Relaxed structures: Sc2PdSi2

Films of Sc2PdSi2 with (100) faces were cut to different thicknesses. Each has the bulk's composition, and bare surfaces. Indices refer to the conventional cell of the ordered crystal (P4/mbm). The in-plane lattice was held at the bulk's, and all atoms relaxed.

Sc2PdSi2 (P4/mbm), relaxed in PBEsol:
{"group": "P4/mbm", "cell": {"a": 6.315, "c": 4.146}, "sites": [["Pd", "2b", 0, 0, 0.5], ["Sc", "4g", 0.1692, 0.6692, 0], ["Si", "4h", 0.1353, 0.3647, 0.5]]}

Sc2PdSi2 (P4/mbm), relaxed in r2SCAN+D3(BJ):
{"group": "P4/mbm", "cell": {"a": 6.325, "c": 4.154}, "sites": [["Pd", "2b", 0, 0, 0.5], ["Sc", "4g", 0.1696, 0.6696, 0], ["Si", "4h", 0.1347, 0.3653, 0.5]]}

The (100) surface of Sc2PdSi2 (P4/mbm), 6.3 Å film, relaxed in r2SCAN:
10
Lattice="6.3602 0 0 0 4.1812 0 0 0 18.2979" pbc="T T F"
Si 0.815 2.091 6.548
Sc 5.158 0 6.55
Pd 3.144 2.091 7.667
Si 5.518 2.091 8.31
Sc 1.266 0 8.401
Sc 4.446 0 9.897
Si 2.337 2.091 9.988
Pd 6.324 2.091 10.631
Sc 1.978 0 11.748
Si 3.995 2.091 11.75

The (100) surface of Sc2PdSi2 (P4/mbm), 6.3 Å film, relaxed in PBEsol:
10
Lattice="6.3148 0 0 0 4.1462 0 0 0 18.2979" pbc="T T F"
Sc 5.09 0 6.598
Si 0.84 2.073 6.584
Pd 3.134 2.073 7.656
Si 5.499 2.073 8.333
Sc 1.224 0 8.443
Sc 4.382 0 9.854
Si 2.342 2.073 9.965
Pd 6.291 2.073 10.641
Sc 1.932 0 11.7
Si 3.997 2.073 11.714

The (100) surface of Sc2PdSi2 (P4/mbm), 6.3 Å film, relaxed in r2SCAN+D3(BJ):
10
Lattice="6.325 0 0 0 4.154 0 0 0 18.2979" pbc="T T F"
Sc 5.117 0 6.544
Si 0.816 2.077 6.541
Pd 3.129 2.077 7.665
Si 5.493 2.077 8.309
Sc 1.258 0 8.403
Sc 4.42 0 9.895
Si 2.331 2.077 9.989
Pd 6.292 2.077 10.633
Sc 1.954 0 11.754
Si 3.978 2.077 11.757

The (100) surface of Sc2PdSi2 (P4/mbm), 9.5 Å film, relaxed in r2SCAN:
15
Lattice="6.3602 0 0 0 4.1812 0 0 0 21.4571" pbc="T T F"
Sc 5.205 0 6.525
Si 0.888 2.091 6.53
Pd 3.228 2.091 7.632
Si 5.615 2.091 8.318
Sc 1.244 0 8.405
Sc 4.372 0 9.692
Si 2.322 2.091 9.89
Pd 0 2.091 10.729
Si 4.038 2.091 11.567
Sc 1.988 0 11.765
Sc 5.116 0 13.052
Si 0.746 2.091 13.139
Pd 3.133 2.091 13.825
Sc 1.156 0 14.932
Si 5.472 2.091 14.927

The (100) surface of Sc2PdSi2 (P4/mbm), 9.5 Å film, relaxed in PBEsol:
15
Lattice="6.3148 0 0 0 4.1462 0 0 0 21.4571" pbc="T T F"
Sc 5.147 0 6.569
Si 0.903 2.073 6.571
Pd 3.204 2.073 7.647
Si 5.577 2.073 8.35
Sc 1.21 0 8.453
Sc 4.325 0 9.693
Si 2.299 2.073 9.893
Pd 0 2.073 10.729
Si 4.016 2.073 11.564
Sc 1.99 0 11.764
Sc 5.105 0 13.004
Si 0.738 2.073 13.107
Pd 3.11 2.073 13.81
Sc 1.168 0 14.888
Si 5.412 2.073 14.886

The (100) surface of Sc2PdSi2 (P4/mbm), 9.5 Å film, relaxed in r2SCAN+D3(BJ):
15
Lattice="6.325 0 0 0 4.154 0 0 0 21.4571" pbc="T T F"
Sc 5.158 0 6.531
Si 0.884 2.077 6.533
Pd 3.209 2.077 7.634
Si 5.586 2.077 8.324
Sc 1.234 0 8.415
Sc 4.348 0 9.698
Si 2.311 2.077 9.892
Pd 0 2.077 10.729
Si 4.014 2.077 11.566
Sc 1.977 0 11.76
Sc 5.091 0 13.042
Si 0.739 2.077 13.133
Pd 3.116 2.077 13.823
Sc 1.167 0 14.926
Si 5.441 2.077 14.924

The (100) surface of Sc2PdSi2 (P4/mbm), 12.6 Å film, relaxed in r2SCAN:
20
Lattice="6.3602 0 0 0 4.1812 0 0 0 24.6163" pbc="T T F"
Sc 5.179 0 6.504
Si 0.872 2.091 6.51
Pd 3.205 2.091 7.636
Si 5.593 2.091 8.289
Sc 1.212 0 8.394
Sc 4.344 0 9.654
Si 2.263 2.091 9.879
Pd 6.309 2.091 10.706
Si 3.97 2.091 11.584
Sc 2.032 0 11.751
Sc 5.212 0 12.866
Si 0.79 2.091 13.033
Pd 3.129 2.091 13.91
Si 5.443 2.091 14.737
Sc 1.164 0 14.962
Sc 4.393 0 16.222
Si 2.413 2.091 16.328
Pd 0.025 2.091 16.98
Sc 1.999 0 18.112
Si 4.053 2.091 18.107

The (100) surface of Sc2PdSi2 (P4/mbm), 12.6 Å film, relaxed in PBEsol:
20
Lattice="6.3148 0 0 0 4.1462 0 0 0 24.6163" pbc="T T F"
Sc 5.113 0 6.557
Si 0.888 2.073 6.554
Pd 3.185 2.073 7.657
Si 5.561 2.073 8.329
Sc 1.191 0 8.44
Sc 4.302 0 9.671
Si 2.248 2.073 9.892
Pd 6.267 2.073 10.718
Si 3.951 2.073 11.591
Sc 2.026 0 11.76
Sc 5.183 0 12.856
Si 0.794 2.073 13.025
Pd 3.109 2.073 13.898
Si 5.405 2.073 14.724
Sc 1.145 0 14.945
Sc 4.349 0 16.176
Si 2.403 2.073 16.287
Pd 0.028 2.073 16.959
Sc 1.955 0 18.059
Si 4.045 2.073 18.062

The (100) surface of Sc2PdSi2 (P4/mbm), 12.6 Å film, relaxed in r2SCAN+D3(BJ):
20
Lattice="6.325 0 0 0 4.154 0 0 0 24.6163" pbc="T T F"
Sc 5.133 0 6.519
Si 0.871 2.077 6.522
Pd 3.187 2.077 7.646
Si 5.565 2.077 8.303
Sc 1.203 0 8.414
Sc 4.322 0 9.669
Si 2.256 2.077 9.889
Pd 6.277 2.077 10.711
Si 3.951 2.077 11.588
Sc 2.024 0 11.754
Sc 5.186 0 12.862
Si 0.788 2.077 13.028
Pd 3.114 2.077 13.905
Si 5.418 2.077 14.727
Sc 1.159 0 14.948
Sc 4.365 0 16.202
Si 2.403 2.077 16.314
Pd 0.024 2.077 16.97
Sc 1.97 0 18.097
Si 4.033 2.077 18.094
